Relaxed structures: Lu2S2BrI

In Lu2S2BrI, every Lu atom was replaced by Al, La or Bi. Each began in the structure of Lu2S2BrI, and the atoms and the lattice relaxed within its symmetry.

Lu2S2BrI (Pmm2), relaxed in HSE06+D3 (VASP):
{"group": "Pmm2", "cell": {"a": 4.022, "b": 5.262, "c": 8.866}, "sites": [["Br", "1c", 0.5, 0, 0.7756], ["I", "1b", 0, 0.5, 0.4867], ["Lu", "1a", 0, 0, 0.991], ["Lu", "1d", 0.5, 0.5, 0.2402], ["S", "1b", 0, 0.5, 0.0392], ["S", "1c", 0.5, 0, 0.1933]]}

Lu2S2BrI (Pmm2), relaxed in r2SCAN+D4 (our DFT code):
{"group": "Pmm2", "cell": {"a": 4.001, "b": 5.249, "c": 8.732}, "sites": [["Br", "1c", 0.5, 0, 0.7729], ["I", "1b", 0, 0.5, 0.49], ["Lu", "1a", 0, 0, 0.9911], ["Lu", "1d", 0.5, 0.5, 0.2398], ["S", "1b", 0, 0.5, 0.0362], ["S", "1c", 0.5, 0, 0.1961]]}

Lu2S2BrI (Pmm2), relaxed in optB88-vdW (SIESTA):
{"group": "Pmm2", "cell": {"a": 4.01, "b": 5.295, "c": 8.461}, "sites": [["Br", "1c", 0.5, 0, 0.7608], ["I", "1b", 0, 0.5, 0.5021], ["Lu", "1a", 0, 0, 0.9884], ["Lu", "1d", 0.5, 0.5, 0.2426], ["S", "1b", 0, 0.5, 0.0298], ["S", "1c", 0.5, 0, 0.2024]]}

Al2S2BrI (Pmm2), relaxed in rVV10 (our DFT code):
{"group": "Pmm2", "cell": {"a": 3.637, "b": 4.884, "c": 8.344}, "sites": [["Al", "1a", 0, 0, 0.9983], ["Al", "1d", 0.5, 0.5, 0.2347], ["Br", "1c", 0.5, 0, 0.7822], ["I", "1b", 0, 0.5, 0.479], ["S", "1b", 0, 0.5, 0.0403], ["S", "1c", 0.5, 0, 0.1916]]}

Al2S2BrI (Pmm2), relaxed in r2SCAN+D3(BJ) (our DFT code):
{"group": "Pmm2", "cell": {"a": 3.585, "b": 4.807, "c": 8.443}, "sites": [["Al", "1a", 0, 0, 0.0008], ["Al", "1d", 0.5, 0.5, 0.2321], ["Br", "1c", 0.5, 0, 0.7911], ["I", "1b", 0, 0.5, 0.4701], ["S", "1b", 0, 0.5, 0.0414], ["S", "1c", 0.5, 0, 0.1907]]}

Al2S2BrI (Pmm2), relaxed in LDA (VASP):
{"group": "Pmm2", "cell": {"a": 3.553, "b": 4.785, "c": 8.203}, "sites": [["Al", "1a", 0, 0, 0.9981], ["Al", "1d", 0.5, 0.5, 0.2345], ["Br", "1c", 0.5, 0, 0.7832], ["I", "1b", 0, 0.5, 0.4784], ["S", "1b", 0, 0.5, 0.0385], ["S", "1c", 0.5, 0, 0.1935]]}

Al2S2BrI (Pmm2), relaxed in r2SCAN+D4 (our DFT code):
{"group": "Pmm2", "cell": {"a": 3.589, "b": 4.811, "c": 8.525}, "sites": [["Al", "1a", 0, 0, 0.0018], ["Al", "1d", 0.5, 0.5, 0.2312], ["Br", "1c", 0.5, 0, 0.7939], ["I", "1b", 0, 0.5, 0.4671], ["S", "1b", 0, 0.5, 0.0424], ["S", "1c", 0.5, 0, 0.1898]]}

Al2S2BrI (Pmm2), relaxed in optB88-vdW (SIESTA):
{"group": "Pmm2", "cell": {"a": 3.645, "b": 4.919, "c": 8.317}, "sites": [["Al", "1a", 0, 0, 0.9986], ["Al", "1d", 0.5, 0.5, 0.2344], ["Br", "1c", 0.5, 0, 0.7812], ["I", "1b", 0, 0.5, 0.4799], ["S", "1b", 0, 0.5, 0.0375], ["S", "1c", 0.5, 0, 0.1944]]}

La2S2BrI (Pmm2), unstable to distortion according to a learned potential, relaxed in rVV10 (our DFT code) (doubtful: it relaxed to a cell whose proportions differ from the given one's by over 8%):
{"group": "Pmm2", "cell": {"a": 4.629, "b": 5.529, "c": 7.998}, "sites": [["Br", "1c", 0.5, 0, 0.7099], ["I", "1b", 0, 0.5, 0.559], ["La", "1a", 0, 0, 0.9491], ["La", "1d", 0.5, 0.5, 0.2738], ["S", "1b", 0, 0.5, 0.0556], ["S", "1c", 0.5, 0, 0.1787]]}

La2S2BrI (Pmm2), unstable to distortion according to a learned potential, relaxed in r2SCAN+D3(BJ) (our DFT code) (doubtful: it relaxed to a cell whose proportions differ from the given one's by over 8%):
{"group": "Pmm2", "cell": {"a": 4.535, "b": 5.508, "c": 8.39}, "sites": [["Br", "1c", 0.5, 0, 0.7313], ["I", "1b", 0, 0.5, 0.5366], ["La", "1a", 0, 0, 0.9599], ["La", "1d", 0.5, 0.5, 0.2659], ["S", "1b", 0, 0.5, 0.0541], ["S", "1c", 0.5, 0, 0.1784]]}

La2S2BrI (Pmm2), unstable to distortion according to a learned potential, relaxed in r2SCAN+D4 (our DFT code):
{"group": "Pmm2", "cell": {"a": 4.52, "b": 5.511, "c": 8.623}, "sites": [["Br", "1c", 0.5, 0, 0.7398], ["I", "1b", 0, 0.5, 0.5271], ["La", "1a", 0, 0, 0.9642], ["La", "1d", 0.5, 0.5, 0.2628], ["S", "1b", 0, 0.5, 0.055], ["S", "1c", 0.5, 0, 0.1771]]}

Bi2S2BrI (Pmm2), relaxed in rVV10 (our DFT code) (doubtful: it relaxed to a cell whose proportions differ from the given one's by over 8%):
{"group": "Pmm2", "cell": {"a": 4.245, "b": 5.645, "c": 8.317}, "sites": [["Bi", "1a", 0, 0, 0.9782], ["Bi", "1d", 0.5, 0.5, 0.2549], ["Br", "1c", 0.5, 0, 0.7308], ["I", "1b", 0, 0.5, 0.5304], ["S", "1b", 0, 0.5, 0.0239], ["S", "1c", 0.5, 0, 0.2079]]}

Bi2S2BrI (Pmm2), relaxed in r2SCAN+D3(BJ) (our DFT code):
{"group": "Pmm2", "cell": {"a": 4.179, "b": 5.547, "c": 8.531}, "sites": [["Bi", "1a", 0, 0, 0.9825], ["Bi", "1d", 0.5, 0.5, 0.2507], ["Br", "1c", 0.5, 0, 0.7451], ["I", "1b", 0, 0.5, 0.5159], ["S", "1b", 0, 0.5, 0.0295], ["S", "1c", 0.5, 0, 0.2025]]}

Bi2S2BrI (Pmm2), relaxed in LDA (VASP) (doubtful: it relaxed to a cell whose proportions differ from the given one's by over 8%):
{"group": "Pmm2", "cell": {"a": 4.128, "b": 5.51, "c": 8.154}, "sites": [["Bi", "1a", 0, 0, 0.9802], ["Bi", "1d", 0.5, 0.5, 0.2528], ["Br", "1c", 0.5, 0, 0.7333], ["I", "1b", 0, 0.5, 0.5281], ["S", "1b", 0, 0.5, 0.022], ["S", "1c", 0.5, 0, 0.2097]]}

Bi2S2BrI (Pmm2), relaxed in r2SCAN+D4 (our DFT code):
{"group": "Pmm2", "cell": {"a": 4.183, "b": 5.545, "c": 8.649}, "sites": [["Bi", "1a", 0, 0, 0.9832], ["Bi", "1d", 0.5, 0.5, 0.2501], ["Br", "1c", 0.5, 0, 0.7486], ["I", "1b", 0, 0.5, 0.5122], ["S", "1b", 0, 0.5, 0.0322], ["S", "1c", 0.5, 0, 0.1999]]}

Bi2S2BrI (Pmm2), relaxed in rev-vdW-DF2 (CP2K):
{"group": "Pmm2", "cell": {"a": 4.246, "b": 5.642, "c": 8.489}, "sites": [["Bi", "1a", 0, 0, 0.9786], ["Bi", "1d", 0.5, 0.5, 0.2557], ["Br", "1c", 0.5, 0, 0.7344], ["I", "1b", 0, 0.5, 0.5255], ["S", "1b", 0, 0.5, 0.0304], ["S", "1c", 0.5, 0, 0.2015]]}

Bi2S2BrI (Pmm2), relaxed in optB88-vdW (SIESTA) (doubtful: it relaxed to a cell whose proportions differ from the given one's by over 8%):
{"group": "Pmm2", "cell": {"a": 4.245, "b": 5.684, "c": 8.292}, "sites": [["Bi", "1a", 0, 0, 0.9767], ["Bi", "1d", 0.5, 0.5, 0.2568], ["Br", "1c", 0.5, 0, 0.728], ["I", "1b", 0, 0.5, 0.5328], ["S", "1b", 0, 0.5, 0.023], ["S", "1c", 0.5, 0, 0.2088]]}

Bi2S2BrI (Pmm2), held on the lattice of Lu2S2BrI, relaxed in HSE06+D3 (VASP):
{"group": "Pmm2", "cell": {"a": 4.023, "b": 5.263, "c": 8.869}, "sites": [["Bi", "1a", 0, 0, 0.9739], ["Bi", "1d", 0.5, 0.5, 0.2604], ["Br", "1c", 0.5, 0, 0.7418], ["I", "1b", 0, 0.5, 0.5174], ["S", "1b", 0, 0.5, 0.0439], ["S", "1c", 0.5, 0, 0.1887]]}

Bi2S2BrI (Pmm2), held on the lattice of Lu2S2BrI, relaxed in rVV10 (our DFT code):
{"group": "Pmm2", "cell": {"a": 4.038, "b": 5.3, "c": 8.457}, "sites": [["Bi", "1a", 0, 0, 0.9653], ["Bi", "1d", 0.5, 0.5, 0.2689], ["Br", "1c", 0.5, 0, 0.7183], ["I", "1b", 0, 0.5, 0.5418], ["S", "1b", 0, 0.5, 0.0337], ["S", "1c", 0.5, 0, 0.1981]]}

Bi2S2BrI (Pmm2), held on the lattice of Lu2S2BrI, relaxed in r2SCAN+D3(BJ) (our DFT code):
{"group": "Pmm2", "cell": {"a": 3.993, "b": 5.247, "c": 8.594}, "sites": [["Bi", "1a", 0, 0, 0.9698], ["Bi", "1d", 0.5, 0.5, 0.2642], ["Br", "1c", 0.5, 0, 0.7302], ["I", "1b", 0, 0.5, 0.5299], ["S", "1b", 0, 0.5, 0.0375], ["S", "1c", 0.5, 0, 0.1945]]}

Bi2S2BrI (Pmm2), held on the lattice of Lu2S2BrI, relaxed in LDA (VASP):
{"group": "Pmm2", "cell": {"a": 3.916, "b": 5.188, "c": 8.302}, "sites": [["Bi", "1a", 0, 0, 0.9653], ["Bi", "1d", 0.5, 0.5, 0.2688], ["Br", "1c", 0.5, 0, 0.7176], ["I", "1b", 0, 0.5, 0.5426], ["S", "1b", 0, 0.5, 0.0344], ["S", "1c", 0.5, 0, 0.1974]]}

Bi2S2BrI (Pmm2), held on the lattice of Lu2S2BrI, relaxed in r2SCAN+D4 (our DFT code):
{"group": "Pmm2", "cell": {"a": 4.0, "b": 5.249, "c": 8.734}, "sites": [["Bi", "1a", 0, 0, 0.9704], ["Bi", "1d", 0.5, 0.5, 0.2636], ["Br", "1c", 0.5, 0, 0.7338], ["I", "1b", 0, 0.5, 0.5261], ["S", "1b", 0, 0.5, 0.0411], ["S", "1c", 0.5, 0, 0.1911]]}

Bi2S2BrI (Pmm2), held on the lattice of Lu2S2BrI, relaxed in optB88-vdW (SIESTA):
{"group": "Pmm2", "cell": {"a": 4.01, "b": 5.295, "c": 8.462}, "sites": [["Bi", "1a", 0, 0, 0.9616], ["Bi", "1d", 0.5, 0.5, 0.2731], ["Br", "1c", 0.5, 0, 0.7135], ["I", "1b", 0, 0.5, 0.5461], ["S", "1b", 0, 0.5, 0.0351], ["S", "1c", 0.5, 0, 0.1968]]}
